Relaxed structures: Ga2TeS

In Ga2TeS, every Ga atom was replaced by In or Hg. Each began in the structure of Ga2TeS, and the atoms and the lattice relaxed within its symmetry.

Ga2TeS (R-3m), unstable to distortion according to a learned potential, relaxed in PBE (Quantum ESPRESSO):
{"group": "R-3m", "cell": {"a": 3.965, "c": 19.414}, "sites": [["Ga", "6c", 0, 0, 0.2584], ["S", "3a", 0, 0, 0], ["Te", "3b", 0, 0, 0.5]]}

In2TeS (R-3m), unstable to distortion according to a learned potential, relaxed in PBE (Quantum ESPRESSO):
{"group": "R-3m", "cell": {"a": 4.245, "c": 20.633}, "sites": [["In", "6c", 0, 0, 0.2586], ["S", "3a", 0, 0, 0], ["Te", "3b", 0, 0, 0.5]]}

Hg2TeS (R-3m), held on the lattice of Ga2TeS, relaxed in PBE (Quantum ESPRESSO):
{"group": "R-3m", "cell": {"a": 3.965, "c": 19.414}, "sites": [["Hg", "6c", 0, 0, 0.2585], ["S", "3a", 0, 0, 0], ["Te", "3b", 0, 0, 0.5]]}
